Hexagonal Tl6FeO4 from first principles

The starting structure is that of Na6MnO4 (P63mc), with Mn replaced by Fe, and Na replaced by Tl.

Method
VASP relaxed the atoms and the lattice in PBE+U, with PBE PAW potentials (O, Fe_pv, Tl_d), a 520 eV cutoff, Gaussian smearing of 0.05 eV, U = 5.3 eV on Fe d and 3×3×4 k-points along the computed cell's own vectors. r2SCAN was run once at that geometry, with no U, from the same starting spins. The spins are collinear and spin–orbit coupling is left out, so no moment has an orbital part. An atom's moment is the part within a sphere round it, so the atoms' moments needn't add up to the cell's. In a test, such moments on V to Ni lay typically 0.2 to 0.4 μB from measured ordered moments. In a test, a search of spin orders like the one below ended with antiparallel spins for three in four known antiferromagnets, and with parallel ones for seven in eight ferromagnets.

Computing times, on virtual CPUs of a shared server
Method | k-points | Work | Runs | Total CPU time
PBE+U (VASP) | 3×3×4 | 1 cell of 22 atoms, relaxed | 6 | 7 h
r2SCAN (VASP) | 3×3×4 | 1 cell of 22 atoms, fixed geometry | 1 | 1.9 h
A total includes any relaxation, mostly from another method's geometry, and further runs for band edges, spin states, other properties or references, whose cells and meshes can differ.

The atoms moved far, or the cell changed much in shape, as it relaxed. So its bonds may not be those of the starting structure. In a metal, r2SCAN tends to overstate moments. The PBE+U formation energy is against the pure elements, each relaxed by the same method but with no U on Fe. It includes the fitted corrections of Wang et al. (2021) that the Materials Project uses: −0.687 eV for each O and −2.256 eV for each Fe. In a test on known compounds, such values lay typically 0.05 eV per atom from measured enthalpies, and over 0.18 in one case of ten. It doesn't show whether the crystal is stable against other compounds.

Results
Property | Method and value
Net spin moment of the 22-atom cell | PBE+U gives 8.04 μB, r2SCAN gives 8.00 μB
Formation energy | PBE+U gives −0.876 eV/atom
Volume | PBE+U gives 27.32 Å³ per atom

In PBE+U the state given has parallel spins, and no gap or one of under 0.1 eV. Its spins started with sizes of 5 μB on Fe. The crystal was first relaxed from a start with parallel spins, and one other pattern of signs was then tried at that geometry. The first state is the one given. The other had antiparallel spins that cancel, and lay 33 meV per atom of Fe above it. An order that wasn't tried may lie lower. The relaxation kept the symmetry of the atoms and their starting spins. Any distortions of under 0.02 Å were then averaged out.

Structure
The crystal is hexagonal (P63mc). Its 22-atom cell in fractional coordinates:
a, b, c = 11.186, 11.186, 5.547 Å; α, β, γ = 90°, 90°, 120°
O 0.6667 0.3333 0.8059
O 0.3333 0.6667 0.3059
O 0.2447 0.7553 0.7994
O 0.4894 0.2447 0.2994
O 0.7553 0.5106 0.2994
O 0.2447 0.4894 0.7994
O 0.5106 0.7553 0.7994
O 0.7553 0.2447 0.2994
Fe 0.6667 0.3333 0.1432
Fe 0.3333 0.6667 0.6432
Tl 0.5555 0.1109 0.591
Tl 0.4445 0.5555 0.091
Tl 0.8891 0.4445 0.591
Tl 0.5555 0.4445 0.591
Tl 0.1109 0.5555 0.091
Tl 0.4445 0.8891 0.091
Tl 0.1343 0.8657 0.6576
Tl 0.2686 0.1343 0.1576
Tl 0.8657 0.7314 0.1576
Tl 0.8657 0.1343 0.1576
Tl 0.7314 0.8657 0.6576
Tl 0.1343 0.2686 0.6576

Spin moments in μB, in the same order of atoms:
PBE+U: 0.13 0.13 0.10 0.10 0.10 0.10 0.10 0.10 4.16 4.16 0.00 0.00 0.00 0.00 0.00 0.00 −0.06 −0.06 −0.06 −0.06 −0.06 −0.06
r2SCAN: 0.18 0.18 0.14 0.14 0.14 0.14 0.14 0.14 3.93 3.93 0.00 0.00 0.00 0.00 0.00 0.00 −0.05 −0.05 −0.05 −0.05 −0.05 −0.05